Monoclinic CrMo3N2 from first principles

This crystal was modelled from WMo3N2 (C2/m; itself made from Mo2N by substitution) by replacing W by Cr.

How was it computed?
VASP relaxed the cell in LDA, with PBE PAW potentials (N, Cr_pv, Mo_sv), a 520 eV cutoff, Gaussian smearing of 0.1 eV. A copy was also relaxed with the machine-learned potential PET-OMat-S.

Computing times, on virtual CPUs of a shared server
Method | k-points | One run
LDA (VASP) | 8×8×4 | 3.9 min on 4 CPUs
PET-OMat-S | n/a | under 1 s on 1 CPU
One run is the wall time to compute the 12-atom cell from scratch, at fixed geometry with those k-points, plus any analysis of its bands, orbitals and charges, which differs between methods.

The density of states is a broadened average over interpolated bands, and can be 20% or more from the value at the Fermi level itself. The properties listed below are for a state with no moment on Cr.

Where are the atoms?
The crystal is monoclinic (C2/m). Its primitive cell in extended XYZ format, in Å:
12
Lattice="2.0051 -3.9906 -2.0671 2.0051 -3.9906 2.0671 -8.0337 -0.0067 0" pbc="T T T"
N 1.073 -7.082 0
N -0.935 -0.86 0
N -3.089 -7.128 0
N -5.097 -0.906 0
Mo 1.085 -4.994 0
Mo -0.903 -2.954 0
Mo -3.121 -5.033 0
Mo -1.018 -6.839 0
Mo -3.006 -1.149 0
Mo -5.108 -2.994 0
Cr 3.018 -6.841 0
Cr -7.041 -1.147 0

What is known of its stability?
At 0 K, PET-OMat-S finds no imaginary vibration in a supercell of 48 atoms.

What does the calculation predict?
Property | Method and value
Formation energy (eV/atom) | LDA gives −0.568, PET-OMat-S gives −0.268
Volume per atom (Å³) | LDA gives 11.05, PET-OMat-S gives 11.55
Bulk modulus (GPa) | PET-OMat-S gives 261
Density of states within 0.4 eV of E_F (states/eV per atom) | LDA gives 0.66

It has no band gap in LDA, and the states at the Fermi level are mainly Mo d and Cr d.